Relaxed structures: TaMo2N3

A uniaxial stress strained TaMo2N3 along [0001]. Positive strain is tensile. The atoms and the rest of the lattice relaxed, so that the only stress is the imposed one.

TaMo2N3 (P-6m2), unstable to distortion according to a learned potential, relaxed in PBEsol:
{"group": "P-6m2", "cell": {"a": 2.855, "c": 17.104}, "sites": [["Mo", "2g", 0, 0, 0.2545], ["Mo", "2g", 0, 0, 0.4182], ["N", "1c", "1/3", "2/3", 0], ["N", "1f", "2/3", "1/3", 0.5], ["N", "2h", "1/3", "2/3", 0.3357], ["N", "2i", "2/3", "1/3", 0.1705], ["Ta", "2g", 0, 0, 0.0861]]}

TaMo2N3 (P-6m2), -2% uniaxial strain along [0001], relaxed in PBEsol:
{"group": "P-6m2", "cell": {"a": 2.87, "c": 16.762}, "sites": [["Mo", "2g", 0, 0, 0.2547], ["Mo", "2g", 0, 0, 0.4182], ["N", "1c", "1/3", "2/3", 0], ["N", "1f", "2/3", "1/3", 0.5], ["N", "2h", "1/3", "2/3", 0.3357], ["N", "2i", "2/3", "1/3", 0.1706], ["Ta", "2g", 0, 0, 0.0863]]}

TaMo2N3 (P-6m2), -1% uniaxial strain along [0001], relaxed in PBEsol:
{"group": "P-6m2", "cell": {"a": 2.862, "c": 16.933}, "sites": [["Mo", "2g", 0, 0, 0.2546], ["Mo", "2g", 0, 0, 0.4182], ["N", "1c", "1/3", "2/3", 0], ["N", "1f", "2/3", "1/3", 0.5], ["N", "2h", "1/3", "2/3", 0.3357], ["N", "2i", "2/3", "1/3", 0.1706], ["Ta", "2g", 0, 0, 0.0862]]}

TaMo2N3 (P-6m2), +1% uniaxial strain along [0001], relaxed in PBEsol:
{"group": "P-6m2", "cell": {"a": 2.847, "c": 17.275}, "sites": [["Mo", "2g", 0, 0, 0.2543], ["Mo", "2g", 0, 0, 0.4182], ["N", "1c", "1/3", "2/3", 0], ["N", "1f", "2/3", "1/3", 0.5], ["N", "2h", "1/3", "2/3", 0.3356], ["N", "2i", "2/3", "1/3", 0.1705], ["Ta", "2g", 0, 0, 0.086]]}

TaMo2N3 (P-6m2), +2% uniaxial strain along [0001], relaxed in PBEsol:
{"group": "P-6m2", "cell": {"a": 2.84, "c": 17.446}, "sites": [["Mo", "2g", 0, 0, 0.2541], ["Mo", "2g", 0, 0, 0.4181], ["N", "1c", "1/3", "2/3", 0], ["N", "1f", "2/3", "1/3", 0.5], ["N", "2h", "1/3", "2/3", 0.3354], ["N", "2i", "2/3", "1/3", 0.1704], ["Ta", "2g", 0, 0, 0.0859]]}

TaMo2N3 (P-6m2), +2% uniaxial strain along [0001], other dimensions held, relaxed in PBEsol:
{"group": "P-6m2", "cell": {"a": 2.855, "c": 17.446}, "sites": [["Mo", "2g", 0, 0, 0.2543], ["Mo", "2g", 0, 0, 0.4182], ["N", "1c", "1/3", "2/3", 0], ["N", "1f", "2/3", "1/3", 0.5], ["N", "2h", "1/3", "2/3", 0.3354], ["N", "2i", "2/3", "1/3", 0.1703], ["Ta", "2g", 0, 0, 0.086]]}
